Crystal record: Nd2YCo6Pb3 (P63/mmc)

The starting structure is that of YRh2Si (P63/mmc), with the Y on one of its sites replaced by Nd, Rh replaced by Co, and Si replaced by Pb.

VASP relaxed the atoms and the lattice in PBE, with PBE PAW potentials (Co, Y_sv, Nd_3, Pb_d), a 520 eV cutoff, Gaussian smearing of 0.1 eV and 6×6×2 k-points along the computed cell's own vectors. The spins are collinear and spin–orbit coupling is left out, so no moment has an orbital part. An atom's moment is the part within a sphere round it, so the atoms' moments needn't add up to the cell's.

Computing times, on virtual CPUs of a shared server
Method | k-points | Work | Runs | Total CPU time
PBE (VASP) | 6×6×2 | 1 cell of 24 atoms, relaxed | 4 | 14 h
A total includes any relaxation, mostly from another method's geometry, and further runs for band edges, spin states, other properties or references, whose cells and meshes can differ.

A machine-learned potential finds that the relaxed structure, once disturbed, distorts and gains about 42 meV per atom or more. The 4f electrons of Nd are frozen in the core, as in Nd³⁺, so no computed moment includes theirs. By Hund's rules the free ion has 3.27 μB, from spin and orbit together, and a crystal's field can lower that. The PBE formation energy is against the pure elements, each relaxed by the same method, and has no fitted corrections. In a test on known compounds, such values lay typically 0.05 eV per atom from measured enthalpies, and over 0.18 in one case of ten.

The crystal is hexagonal, P63/mmc (No. 194), with a = 5.570 Å, c = 16.623 Å. These and the sites are of the conventional cell, and the computed one has 24 atoms.

Element | Site | Position | Spin moment in PBE, without the 4f electrons of Nd (μB)
Co | 12k | 0.3554, 0.1777, 0.1229 | 0.00
Y | 2c | 1/3, 2/3, 1/4 | 0.00
Nd | 4f | 1/3, 2/3, 0.0462 | 0.00
Pb | 2d | 2/3, 1/3, 1/4 | 0.00
Pb | 2a | 0, 0, 0 | 0.00
Pb | 2b | 0, 0, 1/4 | 0.00

Net spin moment of the 24-atom cell, without the 4f electrons of Nd: PBE gives 0.00 μB
Formation energy: PBE gives 0.087 eV/atom
Volume: PBE gives 18.61 Å³ per atom

In PBE the state given has no atom with a moment of 0.1 μB or more, and no gap or one of under 0.1 eV. Its spins started with sizes of 2.5 μB on Co. The crystal was first relaxed from a start with parallel spins, and two other patterns of signs were then tried at that geometry. Both ended with much the same moments as the first. An order that wasn't tried may lie lower. The relaxation kept the symmetry of the atoms and their starting spins. Any distortions of under 0.02 Å were then averaged out.

As the formation energy is positive, the crystal is unstable against its elements in this method.